Relaxed structures: SnPbSeTe

Biaxial strain was applied to SnPbSeTe in the (100) plane. Positive strain is tensile. Indices refer to the conventional cell of the ordered crystal (P21/m). The atoms and the rest of the lattice relaxed, so that the only stress is the imposed one.

SnPbSeTe (P21/m), relaxed in PBEsol (VASP):
{"group": "P2_1/m", "cell": {"a": 8.738, "b": 4.372, "c": 12.422, "beta": 90.07}, "sites": [["Pb", "2e", 0.3644, 0.75, 0.1306], ["Pb", "2e", 0.3862, 0.75, 0.6193], ["Se", "2e", 0.1192, 0.25, 0.1276], ["Se", "2e", 0.3677, 0.75, 0.3738], ["Sn", "2e", 0.1115, 0.25, 0.8783], ["Sn", "2e", 0.1352, 0.25, 0.3679], ["Te", "2e", 0.1194, 0.25, 0.6262], ["Te", "2e", 0.3681, 0.75, 0.8738]]}

SnPbSeTe (P21/m), -2.4% biaxial strain in the (100) plane, relaxed in PBEsol (VASP):
{"group": "P2_1/m", "cell": {"a": 8.901, "b": 4.268, "c": 12.123, "beta": 90.09}, "sites": [["Pb", "2e", 0.3643, 0.75, 0.3689], ["Pb", "2e", 0.3877, 0.75, 0.8808], ["Se", "2e", 0.1179, 0.25, 0.3749], ["Se", "2e", 0.3657, 0.75, 0.1247], ["Sn", "2e", 0.1131, 0.25, 0.6192], ["Sn", "2e", 0.1326, 0.25, 0.1305], ["Te", "2e", 0.1207, 0.25, 0.8751], ["Te", "2e", 0.3685, 0.75, 0.6252]]}

SnPbSeTe (P21/m), -1.2% biaxial strain in the (100) plane, relaxed in PBEsol (VASP):
{"group": "P2_1/m", "cell": {"a": 8.818, "b": 4.32, "c": 12.272, "beta": 90.05}, "sites": [["Pb", "2e", 0.364, 0.75, 0.1309], ["Pb", "2e", 0.3871, 0.75, 0.6193], ["Se", "2e", 0.1181, 0.25, 0.1253], ["Se", "2e", 0.3666, 0.75, 0.3752], ["Sn", "2e", 0.1127, 0.25, 0.8807], ["Sn", "2e", 0.1337, 0.25, 0.3696], ["Te", "2e", 0.1203, 0.25, 0.625], ["Te", "2e", 0.3687, 0.75, 0.8748]]}

SnPbSeTe (P21/m), +1.2% biaxial strain in the (100) plane, relaxed in PBEsol (VASP):
{"group": "P2_1/m", "cell": {"a": 8.67, "b": 4.425, "c": 12.57, "beta": 90.01}, "sites": [["Pb", "2e", 0.3647, 0.75, 0.1308], ["Pb", "2e", 0.3854, 0.75, 0.6197], ["Se", "2e", 0.1204, 0.25, 0.1299], ["Se", "2e", 0.369, 0.75, 0.3735], ["Sn", "2e", 0.1106, 0.25, 0.8759], ["Sn", "2e", 0.1365, 0.25, 0.3664], ["Te", "2e", 0.1186, 0.25, 0.627], ["Te", "2e", 0.3674, 0.75, 0.8737]]}

SnPbSeTe (P21/m), +2.4% biaxial strain in the (100) plane, relaxed in PBEsol (VASP):
{"group": "P2_1/m", "cell": {"a": 8.609, "b": 4.478, "c": 12.719, "beta": 90.01}, "sites": [["Pb", "2e", 0.3662, 0.75, 0.3683], ["Pb", "2e", 0.3846, 0.75, 0.8794], ["Se", "2e", 0.123, 0.25, 0.3663], ["Se", "2e", 0.371, 0.75, 0.1265], ["Sn", "2e", 0.1088, 0.25, 0.6287], ["Sn", "2e", 0.1386, 0.25, 0.1362], ["Te", "2e", 0.1174, 0.25, 0.8721], ["Te", "2e", 0.3656, 0.75, 0.626]]}

SnPbSeTe (P21/m), +2.4% biaxial strain in the (100) plane, other dimensions held, relaxed in PBEsol (VASP):
{"group": "P2_1/m", "cell": {"a": 8.738, "b": 4.478, "c": 12.719, "beta": 90.09}, "sites": [["Pb", "2e", 0.367, 0.75, 0.1324], ["Pb", "2e", 0.3835, 0.75, 0.621], ["Se", "2e", 0.124, 0.25, 0.1344], ["Se", "2e", 0.372, 0.75, 0.3735], ["Sn", "2e", 0.109, 0.25, 0.8698], ["Sn", "2e", 0.1392, 0.25, 0.3626], ["Te", "2e", 0.1164, 0.25, 0.6278], ["Te", "2e", 0.3648, 0.75, 0.874]]}
